Relaxed structures: CdBiSb

One point defect at a time was put into CdBiSb: Cd vacancy (site 2 of 2); Bi-on-Cd antisite (site 2 of 2). The perfect cell has 36 atoms. Its lattice was held, and the atoms relaxed.

CdBiSb (P1), relaxed in r2SCAN:
36
Lattice="-6.6435 4.7964 6.4511 2.1184 -8.1754 6.275 8.6762 6.6277 -0.163" pbc="T T T"
Cd 4.327 3.23 0.006
Sb 1.975 -0.246 2.038
Sb 6.389 3.469 1.981
Sb 6.299 6.334 1.959
Sb 2.037 3.422 2.064
Bi 8.751 0.149 4.23
Bi 4.399 0.101 4.313
Bi 4.37 6.635 4.318
Bi 0.2 -3.397 4.437
Bi 4.552 -3.349 4.353
Bi 0.046 0.054 4.397
Bi 0.171 3.136 4.441
Bi 4.524 3.184 4.357
Bi 0.018 6.587 4.401
Bi -4.181 3.089 4.525
Cd 10.667 -1.497 6.177
Cd 1.962 -1.592 6.344
Cd 6.315 -1.545 6.26
Cd 6.416 1.588 6.285
Cd 1.934 4.941 6.348
Cd 6.286 4.989 6.265
Cd 2.093 -4.993 6.364
Cd 2.064 1.54 6.369
Cd -2.419 4.894 6.432
Cd 2.036 8.074 6.373
Cd -2.288 1.493 6.452
Sb 4.065 -1.889 8.317
Sb 4.126 1.78 8.344
Sb 4.037 4.645 8.322
Sb -0.197 -4.801 8.423
Sb -0.287 -1.936 8.401
Sb -0.226 1.732 8.427
Sb -0.316 4.597 8.405
Sb -4.578 1.685 8.511
Bi 2.261 1.494 10.72
Bi -2.216 -1.635 10.76

CdBiSb (P1), relaxed in PBEsol:
36
Lattice="-6.2945 4.5546 6.3141 2.0094 -7.9246 6.264 8.5782 6.6161 -0.0307" pbc="T T T"
Cd 8.563 6.601 -0.003
Cd 4.285 3.24 0.055
Sb 2.102 -0.112 2.081
Sb 2.158 3.357 2.113
Sb 6.402 3.483 2.095
Sb 6.437 6.379 2.069
Bi 8.5 0.247 4.334
Bi -0.047 -3.274 4.403
Bi 4.197 -3.148 4.384
Bi 0.014 -0.004 4.371
Bi 4.257 0.122 4.353
Bi -4.198 2.966 4.428
Bi 0.045 3.091 4.409
Bi 4.288 3.217 4.391
Bi 0.105 6.361 4.378
Bi 4.348 6.487 4.359
Cd 2.051 -4.81 6.338
Cd 2.085 -1.574 6.298
Cd 6.329 -1.449 6.28
Cd 2.142 1.555 6.344
Cd 6.385 1.68 6.325
Cd -2.067 4.665 6.323
Cd 2.177 4.791 6.305
Cd 6.42 4.916 6.286
Cd -2.101 1.429 6.363
Cd 2.233 7.92 6.351
Sb -0.076 -4.693 8.396
Sb -0.04 -1.797 8.37
Sb 4.203 -1.671 8.352
Sb -4.228 1.547 8.421
Sb 0.016 1.672 8.403
Sb 4.259 1.798 8.384
Sb 0.051 4.568 8.377
Sb 4.295 4.694 8.358
Bi -2.129 -1.689 10.661
Bi 2.146 1.532 10.68

CdBiSb (P1), relaxed in r2SCAN+D3(BJ)-ATM:
36
Lattice="-6.5058 4.7495 6.4019 2.1339 -8.0752 6.2732 8.5389 6.5414 -0.1018" pbc="T T T"
Cd 8.481 6.52 -0.07
Cd 4.259 3.165 0.036
Sb 6.295 6.309 2.024
Sb 2.042 -0.19 2.071
Sb 2.055 3.402 2.106
Sb 6.342 3.445 2.051
Bi 4.304 0.096 4.33
Bi 8.59 0.139 4.275
Bi 4.27 6.551 4.339
Bi 0.096 -3.33 4.412
Bi 4.382 -3.287 4.357
Bi 0.017 0.053 4.386
Bi 0.063 3.125 4.421
Bi 4.349 3.168 4.366
Bi -0.016 6.508 4.395
Bi -4.224 3.082 4.477
Cd 2.042 -1.642 6.314
Cd 6.328 -1.599 6.259
Cd 6.359 1.545 6.318
Cd 2.008 4.814 6.323
Cd 6.295 4.857 6.268
Cd 2.107 -4.953 6.364
Cd -2.213 1.459 6.429
Cd 2.073 1.502 6.373
Cd -2.278 4.771 6.379
Cd 2.039 7.958 6.382
Sb -0.097 -4.716 8.435
Sb -0.144 -1.853 8.408
Sb 4.142 -1.81 8.353
Sb -0.13 1.739 8.444
Sb 4.156 1.782 8.389
Sb -0.178 4.603 8.417
Sb 4.109 4.646 8.362
Sb -4.417 1.696 8.499
Bi -2.168 -1.61 10.723
Bi 2.163 1.505 10.703

A neutral Cd vacancy (site 2 of 2) in CdBiSb (P1), 36-atom cell, relaxed in r2SCAN:
35
Lattice="-6.6435 4.7964 6.4511 2.1184 -8.1754 6.275 8.6762 6.6277 -0.163" pbc="T T T"
Sb 2.032 -0.229 2.04
Sb 2.031 3.408 2.025
Sb 6.364 3.546 1.985
Sb 6.331 6.403 1.975
Bi 4.195 3.249 4.127
Bi 8.758 0.152 4.212
Bi -0.047 6.609 4.321
Bi 0.003 -3.396 4.421
Bi 4.481 -3.306 4.389
Bi 4.501 0.181 4.386
Bi 0.128 3.143 4.354
Bi 4.506 6.678 4.416
Bi 0.204 0.064 4.453
Bi -4.066 3.157 4.503
Cd 6.318 4.807 6.182
Cd 1.898 -1.923 6.313
Cd 6.355 -1.682 6.29
Cd 6.468 1.601 6.304
Cd 1.955 4.84 6.28
Cd 1.991 7.959 6.344
Cd 2.046 -7.985 6.366
Cd 2.085 1.433 6.444
Cd -2.335 4.923 6.445
Cd -2.306 7.981 6.358
Cd -2.319 1.507 6.555
Sb 4.005 -1.913 8.221
Sb 4.082 4.695 8.332
Sb 4.175 1.831 8.352
Sb -0.105 -4.742 8.466
Sb -0.359 -1.889 8.505
Sb -4.672 1.72 8.483
Sb -0.247 1.771 8.487
Sb -0.203 4.633 8.497
Bi -2.399 -1.606 10.784
Bi 2.34 1.501 10.761

A neutral Cd vacancy (site 2 of 2) in CdBiSb (P1), 36-atom cell, relaxed in PBEsol:
35
Lattice="-6.2945 4.5546 6.3141 2.0094 -7.9246 6.264 8.5782 6.6161 -0.0307" pbc="T T T"
Cd 0.002 0.004 0.025
Cd 4.362 3.236 0.076
Sb 2.089 3.354 1.965
Sb 2.131 -0.13 2.064
Sb 6.443 6.359 2.074
Sb 6.486 3.476 2.177
Bi 4.11 3.241 4.203
Bi -4.019 2.978 4.283
Bi 0.055 3.08 4.344
Bi 0.106 6.339 4.339
Bi 4.156 -3.131 4.434
Bi 0.018 -0.003 4.365
Bi 4.244 0.16 4.395
Bi 8.52 0.235 4.367
Bi 4.372 6.51 4.404
Bi -0.002 -3.282 4.503
Cd 6.35 -1.454 6.261
Cd 6.358 1.746 6.279
Cd -2.026 4.676 6.329
Cd 2.152 4.763 6.311
Cd 6.393 4.909 6.256
Cd 2.237 7.871 6.348
Cd 2.033 -1.542 6.353
Cd -2.084 1.446 6.373
Cd 2.106 1.597 6.381
Sb -0.024 -4.704 8.311
Sb 4.206 -1.678 8.315
Sb -0.155 -1.815 8.448
Sb -4.222 1.542 8.414
Sb 4.264 1.796 8.366
Sb 4.294 4.685 8.371
Sb -0.035 1.661 8.469
Sb 0.075 4.545 8.452
Bi 2.202 1.5 10.702
Bi -2.214 -1.67 10.764

A neutral Cd vacancy (site 2 of 2) in CdBiSb (P1), 36-atom cell, relaxed in r2SCAN+D3(BJ)-ATM:
35
Lattice="-6.5058 4.7495 6.4019 2.1339 -8.0752 6.2732 8.5389 6.5414 -0.1018" pbc="T T T"
Sb 2.015 3.372 2.02
Sb 6.292 6.328 2.026
Sb 2.062 -0.215 2.058
Sb 6.349 3.478 2.063
Bi 4.128 3.201 4.168
Bi 8.618 0.126 4.287
Bi -0.053 6.506 4.334
Bi 0.031 -3.344 4.447
Bi 4.35 -3.263 4.403
Bi 0.125 0.048 4.437
Bi 4.363 0.146 4.388
Bi -4.05 3.112 4.419
Bi 0.083 3.107 4.364
Bi 4.356 6.58 4.409
Cd 6.274 4.798 6.216
Cd 1.977 -1.813 6.327
Cd 6.35 -1.635 6.273
Cd 6.388 1.585 6.308
Cd 1.986 4.76 6.301
Cd 2.09 -7.855 6.36
Cd 2.076 1.442 6.433
Cd -2.242 4.838 6.405
Cd -2.226 7.928 6.38
Cd 2.018 7.868 6.364
Cd -2.209 1.488 6.473
Sb 4.092 -1.846 8.279
Sb -0.028 -4.709 8.416
Sb 4.181 1.788 8.373
Sb 4.109 4.648 8.362
Sb -0.247 -1.853 8.479
Sb -4.47 1.692 8.455
Sb -0.167 1.728 8.494
Sb -0.133 4.582 8.483
Bi -2.299 -1.587 10.772
Bi 2.291 1.481 10.762

A neutral Bi-on-Cd antisite (site 2 of 2) in CdBiSb (P1), 36-atom cell, relaxed in r2SCAN:
36
Lattice="-6.6435 4.7964 6.4511 2.1184 -8.1754 6.275 8.6762 6.6277 -0.163" pbc="T T T"
Cd 8.583 6.669 -0.072
Sb 6.4 3.486 2.001
Sb 6.363 6.36 1.983
Sb 2.034 -0.262 2.122
Sb 2.208 3.453 2.217
Bi 8.539 0.131 4.103
Bi 8.635 3.207 4.172
Bi 4.482 -3.368 4.301
Bi 4.349 0.077 4.288
Bi 4.376 6.652 4.295
Bi 0.056 0.034 4.404
Bi 0.144 3.139 4.447
Bi 4.588 3.177 4.422
Bi 0.023 6.603 4.362
Bi -4.325 3.099 4.591
Cd 6.39 -1.748 6.218
Cd 1.937 5.013 6.333
Cd 2.047 8.112 6.324
Bi 2.148 -4.992 6.356
Cd 2.046 -1.447 6.38
Cd 6.409 1.357 6.374
Cd 2.071 1.678 6.378
Cd -2.441 4.896 6.386
Cd -2.325 7.969 6.408
Cd -2.375 -1.537 6.474
Cd -2.336 1.598 6.471
Sb -0.205 -1.981 8.347
Sb 4.041 4.648 8.313
Sb 4.192 -1.848 8.353
Sb -0.226 1.718 8.406
Sb 4.141 1.784 8.354
Sb -0.305 4.584 8.397
Sb -0.157 -4.852 8.459
Sb -4.635 1.67 8.573
Bi -2.201 -1.662 10.627
Bi 2.181 1.519 10.729

A neutral Bi-on-Cd antisite (site 2 of 2) in CdBiSb (P1), 36-atom cell, relaxed in PBEsol:
36
Lattice="-6.2945 4.5546 6.3141 2.0094 -7.9246 6.264 8.5782 6.6161 -0.0307" pbc="T T T"
Cd 8.487 6.563 0.034
Sb 6.364 3.481 2.045
Sb 2.094 -0.12 2.097
Sb 6.397 6.395 2.077
Sb 2.262 3.34 2.204
Bi 4.319 -3.111 4.311
Bi 4.243 0.128 4.316
Bi 8.381 0.238 4.285
Bi 8.444 3.356 4.335
Bi -0.025 -0.011 4.376
Bi 0.056 3.108 4.443
Bi 0.118 6.352 4.39
Bi 4.314 6.487 4.4
Bi -4.334 3.005 4.541
Bi 4.415 3.252 4.498
Bi 2.067 -4.776 6.339
Cd 2.169 -1.476 6.261
Cd 6.309 -1.458 6.271
Cd 2.197 1.595 6.3
Cd -2.117 4.631 6.304
Cd 2.204 4.755 6.289
Cd -2.043 7.749 6.345
Cd -2.136 -1.64 6.363
Cd -2.13 1.445 6.366
Cd 6.406 1.639 6.37
Cd 2.215 7.848 6.378
Sb 0.022 -1.837 8.326
Sb 0.059 1.685 8.316
Sb 0.049 4.599 8.286
Sb 4.245 -1.672 8.38
Sb -4.246 1.526 8.447
Sb 4.267 1.786 8.394
Sb 4.287 4.69 8.368
Sb -0.123 -4.744 8.469
Bi -2.025 -1.69 10.567
Bi 2.103 1.535 10.657

A neutral Bi-on-Cd antisite (site 2 of 2) in CdBiSb (P1), 36-atom cell, relaxed in r2SCAN+D3(BJ)-ATM:
36
Lattice="-6.5058 4.7495 6.4019 2.1339 -8.0752 6.2732 8.5389 6.5414 -0.1018" pbc="T T T"
Cd 8.455 6.534 -0.048
Sb 6.338 3.434 2.026
Sb 6.315 6.308 2.032
Sb 2.066 -0.198 2.1
Sb 2.193 3.408 2.195
Bi 8.426 0.112 4.196
Bi 4.423 -3.285 4.302
Bi 4.257 0.067 4.295
Bi 8.485 3.205 4.263
Bi -0.004 0.026 4.38
Bi 0.039 3.127 4.435
Bi 0.009 6.483 4.399
Bi 4.269 6.537 4.354
Bi 4.435 3.183 4.458
Bi -4.437 3.1 4.587
Cd 6.347 -1.648 6.244
Cd 2.127 -1.471 6.327
Cd 2.112 1.621 6.329
Cd -2.303 4.743 6.336
Cd 2.042 4.834 6.311
Bi 2.121 -4.879 6.367
Cd -2.212 -1.585 6.419
Cd 6.342 1.447 6.374
Cd -2.242 1.524 6.425
Cd -2.261 7.876 6.407
Cd 2.036 7.936 6.381
Sb -0.078 -1.913 8.377
Sb 4.236 -1.79 8.382
Sb -0.09 1.717 8.395
Sb 4.167 1.778 8.409
Sb -0.166 4.59 8.358
Sb 4.112 4.641 8.373
Sb -0.101 -4.785 8.47
Sb -4.444 1.683 8.544
Bi -2.078 -1.651 10.622
Bi 2.058 1.496 10.699
